Relaxed structures: In2Bi

In In2Bi, every In atom was replaced by Zn, Cd or Pb. Each began in the structure of In2Bi, and the atoms and the lattice relaxed within its symmetry.

Cd2Bi (P63/mmc), unstable to distortion according to a learned potential, relaxed in PBEsol (VASP):
{"group": "P6_3/mmc", "cell": {"a": 5.359, "c": 6.104}, "sites": [["Bi", "2c", "1/3", "2/3", 0.25], ["Cd", "2a", 0, 0, 0], ["Cd", "2d", "1/3", "2/3", 0.75]]}

Cd2Bi (P63/mmc), held on the lattice of In2Bi, relaxed in PBEsol (VASP):
{"group": "P6_3/mmc", "cell": {"a": 5.403, "c": 6.607}, "sites": [["Bi", "2c", "1/3", "2/3", 0.25], ["Cd", "2a", 0, 0, 0], ["Cd", "2d", "1/3", "2/3", 0.75]]}
